Relaxed structures: Cd2SSe

The amount of Mn in Cd2SSe was varied, by putting it in place of one Cd atom in cells of 32, 16 and 8 atoms. In each cell the atoms and the lattice relaxed.

Mn substituting for Cd in Cd2SSe (P-4m2), 6.25% Mn, spin-polarized, relaxed in PBEsol (Quantum ESPRESSO):
{"group": "Fmm2", "cell": {"a": 16.795, "b": 16.796, "c": 11.879}, "sites": [["Cd", "4a", 0, 0, 0.0061], ["Cd", "8b", 0.25, 0.25, 0.0064], ["Cd", "8c", 0, 0.2476, 0.5044], ["Cd", "8d", 0.2486, 0, 0.506], ["Cd", "16e", 0.1234, 0.1246, 0.2456], ["Cd", "16e", 0.1243, 0.124, 0.742], ["Mn", "4a", 0, 0, 0.511], ["S", "8d", 0.1194, 0, 0.6189], ["S", "8d", 0.1256, 0, 0.1248], ["S", "16e", 0.1245, 0.2495, 0.1254], ["Se", "8c", 0, 0.1175, 0.3817], ["Se", "8c", 0, 0.1258, 0.8752], ["Se", "16e", 0.2496, 0.125, 0.874]]}

Mn substituting for Cd in Cd2SSe (P-4m2), 12.5% Mn, spin-polarized, relaxed in PBEsol (Quantum ESPRESSO):
16
Lattice="4.1842 5.918 -4.1852 -4.1842 -5.918 -4.1852 -4.1842 5.918 4.1852" pbc="T T T"
Cd -0.017 1.554 -6.285
Se -2.092 -0.064 -6.175
S -4.112 -2.902 -4.185
Mn -2.092 -1.61 -4.185
S 0.006 2.965 -4.185
Cd -2.092 4.362 -4.185
Cd 2.092 4.406 -4.185
Se -2.092 -0.064 -2.195
Se -6.276 0.007 -2.088
Cd -4.167 1.554 -2.085
Cd -0.017 1.554 -2.085
Se -2.092 5.925 -2.097
Cd 0.017 7.471 -2.1
S -4.257 3.016 0
Cd -2.092 4.369 0
S -0.006 8.883 0

Mn substituting for Cd in Cd2SSe (P-4m2), 25% Mn, spin-polarized, relaxed in PBEsol (Quantum ESPRESSO):
8
Lattice="-4.1571 0 -4.1561 -4.1571 0 4.1561 4.1571 5.8579 0" pbc="T T T"
Cd -4.157 1.539 -2.078
Se 2.079 5.801 -1.965
S -4.235 2.993 0
S 0.078 2.993 0
Mn 2.079 4.262 0
Cd -2.079 4.36 0
Se 2.079 5.801 1.965
Cd -4.157 1.539 2.078
